Computed properties of NbGa (Pnma)

NbGa was built from NbB (Pnma) by replacing B by Ga.

r2SCAN: meta-GGA DFT (our DFT code), gave the structure
PET-OMat-S: machine-learned potential, relaxed for itself
HISS: hybrid DFT (our DFT code), relaxed for itself

Computing times, on virtual CPUs of a shared Intel Xeon server
Method | k-points | One run
r2SCAN (our DFT code) | 5×10×7 | 2.6 min on 1 CPU
r2SCAN (VASP) | 5×10×7 | not given
LAK (VASP) | 5×10×7 | not given
MS0 (VASP) | 5×10×7 | not given
HSE06 (our DFT code) | 5×10×7 | 2.5 min on 8 CPUs
HISS (our DFT code) | 5×10×7 | 2.3 min on 8 CPUs
PET-OMat-S | n/a | under 1 s on 1 CPU
One run is the wall time to compute the 8-atom cell from scratch, at fixed geometry with those k-points, plus any analysis of its bands, orbitals and charges, which differs between methods.

HISS is a doubly range-separated hybrid on PBE, with exact exchange only at middle range.

Orthorhombic, Pnma (No. 62), with a = 6.739 Å, b = 3.741 Å, c = 5.249 Å
Ga 4c (0.048, 1/4, 0.641)
Nb 4c (0.168, 1/4, 0.122)

Formation energy (eV/atom): r2SCAN gives −0.400, PET-OMat-S gives −0.294
Volume per atom (Å³): r2SCAN gives 16.54, PET-OMat-S gives 16.91, HISS gives 16.27
Bulk modulus (GPa): r2SCAN gives 167, PET-OMat-S gives 147, HISS gives 181
Shear modulus (GPa): r2SCAN gives 94, PET-OMat-S gives 72, HISS gives 105
Debye temperature from elasticity (K): r2SCAN gives 441, PET-OMat-S gives 389, HISS gives 465

It has no band gap in r2SCAN. It has none in HSE06 or HISS either.

At 0 K, PBEsol in our DFT code finds no imaginary vibration at the zone centre.